Computed properties of Rh5PtAl6 (Cmmm)

The starting structure is a calculated one from the Alexandria database (agm006132209).

The geometry is from r2SCAN (our DFT code, 500 eV cutoff) under symmetry constraints. Values from the hybrid HSE06 (our DFT code), PBEsol (our DFT code) and the machine-learned potential SevenNet-l3i5 follow a separate relaxation.

Computing times, on virtual CPUs of a shared AMD EPYC server
Method | k-points | One run
r2SCAN (our DFT code) | 8×8×5 | 76 s on 1 CPU
PBEsol (our DFT code) | 8×8×5 | 48 s on 1 CPU
MS0 (VASP) | 8×8×5 | not given
r2SCAN+rVV10 (our DFT code) | 8×8×5 | 44 s on 1 CPU
HSE06 (our DFT code) | 8×8×5 | 50 s on 8 CPUs
HSE12 (our DFT code) | 8×8×5 | 51 s on 8 CPUs
SevenNet-l3i5 | n/a | under 1 s on 1 CPU
One run is the wall time to compute the 12-atom cell from scratch, at fixed geometry with those k-points, plus any analysis of its bands, orbitals and charges, which differs between methods.

HSE06 tends to make a metal's bands too wide and its moments too large, so a GGA is often nearer to measurement. The density of states is a broadened average over interpolated bands, and can be 20% or more from the value at the Fermi level itself.

Orthorhombic, Cmmm (No. 65), with a = 4.135 Å, b = 12.414 Å, c = 6.275 Å
Al 4l (0, 1/2, 0.243), 8n (0, 0.1683, 0.247)
Rh 2a (0, 0, 0), 4i (0, 0.3339, 0), 4j (0, 0.3341, 1/2)
Pt 2d (0, 0, 1/2)

Property | r2SCAN | HSE06 | PBEsol | SevenNet-l3i5
Formation energy (eV/atom) | −1.129 | −1.302 | −1.058 | −1.089
Volume per atom (Å³) | 13.42 | 13.32 | 13.34 | 13.80
Bulk modulus (GPa) | 212 | n/a | 210 | 191
Density of states within 0.4 eV of E_F (states/eV per atom) | 0.31 | 0.22 | 0.32 | n/a
Shear modulus (GPa) | 98 | n/a | 95 | 40
Debye temperature from elasticity (K) | 461 | n/a | 455 | 302
Highest phonon at Γ (cm⁻¹) | n/a | n/a | 399 | 364

It has no band gap in r2SCAN. It has none in HSE06 or HSE12 either.

At 0 K, PBEsol finds no imaginary vibration at the zone centre.